Computed properties of La3Au (P4/mmm)

La3Au was modelled from La3Cu (P4/mmm) by replacing Cu by Au.

The geometry is from r2SCAN (our DFT code, 500 eV cutoff) under symmetry constraints. Values from PBEsol (our DFT code) follow a separate relaxation.

Computing times, on virtual CPUs of a shared AMD EPYC server
Method | k-points | One run
r2SCAN (our DFT code) | 10×10×4 | 43 s on 1 CPU
PBEsol (our DFT code) | 10×10×4 | 19 s on 1 CPU
r2SCAN+D4 (our DFT code) | 10×10×4 | 24 s on 1 CPU
rMS-RPBEl (VASP) | 10×10×4 | not given
HSE06 (our DFT code) | 8×8×3 | 42 s on 2 CPUs
One run is the wall time to compute the 4-atom cell from scratch, at fixed geometry with those k-points, plus any analysis of its bands, orbitals and charges, which differs between methods.

The plasma energy is the unscreened one, from the bands' slopes on the Fermi surface, which was sampled on a fine grid of its own, and not on the k-mesh. It is not the plasmon's energy, which is shifted by transitions between bands. Among metals that have been measured, Drude fits to optical data mostly come within 10% of such values for simple and noble metals. They are up to about 40% lower for transition metals and their compounds, and lower still for strongly correlated ones. The mean over directions is a root mean square. Spin-orbit coupling can matter with Au: in tests on metals with 5d elements, it lowered the plasma energy by 5% typically and 17% at most. The product ρλ of resistivity and mean free path follows from the Fermi surface alone, which was sampled on a fine grid of its own, and not on the k-mesh. It assumes one mean free path λ for all electrons, and gives neither ρ nor λ by itself. The smaller it is, the less resistivity a thin film's or wire's surfaces add. As a guide to real films it is rough: among metals that have been measured, fits to resistivity against thickness match it for some, and are larger for most, at times tenfold. The mean over directions is a harmonic one. Spin-orbit coupling can matter with Au: in tests on W and Pt, it raised ρλ by 10 to 25%.

Formation energy (eV/atom): r2SCAN gives −0.409, PBEsol gives −0.367
Volume per atom (Å³): r2SCAN gives 31.50, PBEsol gives 29.49
Drude plasma energy (mean over directions), in eV: r2SCAN gives 4.25, PBEsol gives 4.53
Resistivity times mean free path, ρλ (mean over directions), in 10⁻¹⁶ Ω m²: r2SCAN gives 10.9, PBEsol gives 10.7

It has no band gap in r2SCAN, and the states at the Fermi level are mainly La d. It has none in HSE06 either.

At 0 K, PBEsol finds an imaginary vibration in a supercell of 128 atoms, which may only come from too few k-points.

The crystal is tetragonal (P4/mmm). Its primitive cell in extended XYZ format, in Å:
4
Lattice="3.8 0 0 0 3.8 0 0 0 8.7273" pbc="T T T"
Au 0 0 4.364
La 0 0 0
La 1.9 1.9 2.541
La 1.9 1.9 6.186